Relaxed structures: MoN

Shear strain was applied to MoN between [1-100] and [11-20]. The strain is the decrease of the right angle between them, in hundredths of a radian. Only the atoms relaxed in the strained cells.

MoN (P-6m2), relaxed in SCAN+rVV10 (VASP):
{"group": "P-6m2", "cell": {"a": 2.854, "c": 2.841}, "sites": [["Mo", "1e", "2/3", "1/3", 0], ["N", "1b", 0, 0, 0.5]]}

MoN (P-6m2), +0.75% shear strain between [1-100] and [11-20], relaxed in r2SCAN (our DFT code):
{"group": "Pm", "cell": {"a": 2.852, "b": 2.841, "c": 2.862, "beta": 119.68}, "sites": [["Mo", "1a", 0, 0, 0.0002], ["N", "1b", 0.3333, 0.5, 0.6665]]}

MoN (P-6m2), +0.75% shear strain between [1-100] and [11-20], relaxed in PBEsol (our DFT code):
{"group": "Pm", "cell": {"a": 2.835, "b": 2.825, "c": 2.844, "beta": 119.68}, "sites": [["Mo", "1a", 0, 0, 0.0003], ["N", "1b", 0.3333, 0.5, 0.6664]]}

MoN (P-6m2), +0.75% shear strain between [1-100] and [11-20], relaxed in SCAN+rVV10 (VASP):
{"group": "Pm", "cell": {"a": 2.845, "b": 2.84, "c": 2.855, "beta": 119.68}, "sites": [["Mo", "1a", 0, 0, 0.0003], ["N", "1b", "1/3", 0.5, 0.6663]]}

MoN (P-6m2), +0.75% shear strain between [1-100] and [11-20], relaxed in HSE06 (our DFT code):
{"group": "Pm", "cell": {"a": 2.827, "b": 2.825, "c": 2.837, "beta": 119.68}, "sites": [["Mo", "1a", 0, 0, 0.0002], ["N", "1b", 0.3334, 0.5, 0.6665]]}

MoN (P-6m2), +1.5% shear strain between [1-100] and [11-20], relaxed in r2SCAN (our DFT code):
{"group": "Pm", "cell": {"a": 2.843, "b": 2.841, "c": 2.862, "beta": 119.35}, "sites": [["Mo", "1a", 0, 0, 0.0004], ["N", "1b", 0.3334, 0.5, 0.6663]]}

MoN (P-6m2), +1.5% shear strain between [1-100] and [11-20], relaxed in PBEsol (our DFT code):
{"group": "Pm", "cell": {"a": 2.826, "b": 2.825, "c": 2.845, "beta": 119.35}, "sites": [["Mo", "1a", 0, 0, 0.0005], ["N", "1b", 0.3334, 0.5, 0.6662]]}

MoN (P-6m2), +1.5% shear strain between [1-100] and [11-20], relaxed in SCAN+rVV10 (VASP):
{"group": "Pm", "cell": {"a": 2.836, "b": 2.84, "c": 2.855, "beta": 119.35}, "sites": [["Mo", "1a", 0, 0, 0.9993], ["N", "1b", 0.6667, 0.5, 0.334]]}

MoN (P-6m2), +1.5% shear strain between [1-100] and [11-20], relaxed in HSE06 (our DFT code):
{"group": "Pm", "cell": {"a": 2.818, "b": 2.825, "c": 2.837, "beta": 119.35}, "sites": [["Mo", "1a", 0.0001, 0, 0.9996], ["N", "1b", 0.6666, 0.5, 0.3337]]}

MoN (P-6m2), +2.25% shear strain between [1-100] and [11-20], relaxed in r2SCAN (our DFT code):
{"group": "Pm", "cell": {"a": 2.834, "b": 2.841, "c": 2.862, "beta": 119.03}, "sites": [["Mo", "1a", 0.0001, 0, 0.9995], ["N", "1b", 0.6666, 0.5, 0.3339]]}

MoN (P-6m2), +2.25% shear strain between [1-100] and [11-20], relaxed in PBEsol (our DFT code):
{"group": "Pm", "cell": {"a": 2.817, "b": 2.825, "c": 2.845, "beta": 119.03}, "sites": [["Mo", "1a", 0.0001, 0, 0.9993], ["N", "1b", 0.6666, 0.5, 0.3341]]}

MoN (P-6m2), +2.25% shear strain between [1-100] and [11-20], relaxed in LDA (VASP):
{"group": "Pm", "cell": {"a": 2.804, "b": 2.81, "c": 2.831, "beta": 119.03}, "sites": [["Mo", "1a", 0.0001, 0, 0.9992], ["N", "1b", 0.6666, 0.5, 0.3341]]}

MoN (P-6m2), +2.25% shear strain between [1-100] and [11-20], relaxed in SCAN+rVV10 (VASP):
{"group": "Pm", "cell": {"a": 2.827, "b": 2.84, "c": 2.855, "beta": 119.03}, "sites": [["Mo", "1a", 0.0001, 0, 0.999], ["N", "1b", 0.6666, 0.5, 0.3343]]}

MoN (P-6m2), +2.25% shear strain between [1-100] and [11-20], relaxed in HSE06 (our DFT code):
{"group": "Pm", "cell": {"a": 2.809, "b": 2.825, "c": 2.837, "beta": 119.03}, "sites": [["Mo", "1a", 0.0002, 0, 0.9994], ["N", "1b", 0.6664, 0.5, 0.3339]]}
